Computed properties of Ag3IrAu2 (P4/mmm)

Ag3IrAu2 was derived from Mg3IrAu2 (P4/mmm) by replacing Mg by Ag.

The geometry is from r2SCAN (500 eV cutoff) under symmetry constraints. Values from PBEsol follow a separate relaxation.

Computing times, on virtual CPUs of a shared AMD EPYC server
Method | k-points | One run
r2SCAN | 11×11×4 | 43 s on 1 CPU
PBEsol | 11×11×4 | 35 s on 1 CPU
r2SCAN+rVV10+SOC | 11×11×4 | 3.9 min on 4 CPUs
HSE06 | 9×9×3 | 31 s on 4 CPUs
One run is the wall time to compute the 6-atom cell from scratch, at fixed geometry with those k-points, plus any analysis of its bands, orbitals and charges, which differs between methods.

The cell's proportions changed by 41% as it relaxed. The plasma energy is the unscreened one, from the bands' slopes on the Fermi surface, which was sampled on a fine grid of its own, and not on the k-mesh. It is not the plasmon's energy, which is shifted by transitions between bands. Among metals that have been measured, Drude fits to optical data mostly come within 10% of such values for simple and noble metals. They are up to about 40% lower for transition metals and their compounds, and lower still for strongly correlated ones. The mean over directions is a root mean square, and can be far from the value in any one direction: here the values in the basal plane and along c differ by a factor of up to 2.0. Spin-orbit coupling can matter with Au and Ir: in tests on metals with 5d elements, it lowered the plasma energy by 5% typically and 17% at most. The product ρλ of resistivity and mean free path follows from the Fermi surface alone, which was sampled on a fine grid of its own, and not on the k-mesh. It assumes one mean free path λ for all electrons, and gives neither ρ nor λ by itself. The smaller it is, the less resistivity a thin film's or wire's surfaces add. As a guide to real films it is rough: among metals that have been measured, fits to resistivity against thickness match it for some, and are larger for most, at times tenfold. The mean over directions is a harmonic one, and can be far from the value in any one direction: here the values in the basal plane and along c differ by a factor of up to 3.2. Spin-orbit coupling can matter with Au and Ir: in tests on W and Pt, it raised ρλ by 10 to 25%.

data_Ag3IrAu2
_symmetry_space_group_name_H-M 'P4/mmm'
_symmetry_Int_Tables_number 123
_cell_length_a 2.795
_cell_length_b 2.795
_cell_length_c 12.847
_cell_angle_alpha 90
_cell_angle_beta 90
_cell_angle_gamma 90
loop_
_atom_site_label
_atom_site_fract_x
_atom_site_fract_y
_atom_site_fract_z
Ag1 0 0 0
Ag2 0 0 0.3392
Ir1 0.5 0.5 0.5
Au1 0.5 0.5 0.1691

Property | r2SCAN | PBEsol
Formation energy (eV/atom) | 0.155 | 0.164
Volume per atom (Å³) | 16.73 | 16.23
Drude plasma energy (mean over directions), in eV | 6.22 | 5.91
Resistivity times mean free path, ρλ (mean over directions), in 10⁻¹⁶ Ω m² | 9.7 | 9.9

It has no band gap in r2SCAN, and the states at the Fermi level are mainly Ir d. It has none in HSE06 either.

At 0 K, PBEsol finds no imaginary vibration at the zone centre, though the machine-learned potential PET-OMAD-S finds it unstable, with imaginary vibration in a supercell of 24 atoms (down to 43i cm⁻¹). In r2SCAN it is unstable against its elements.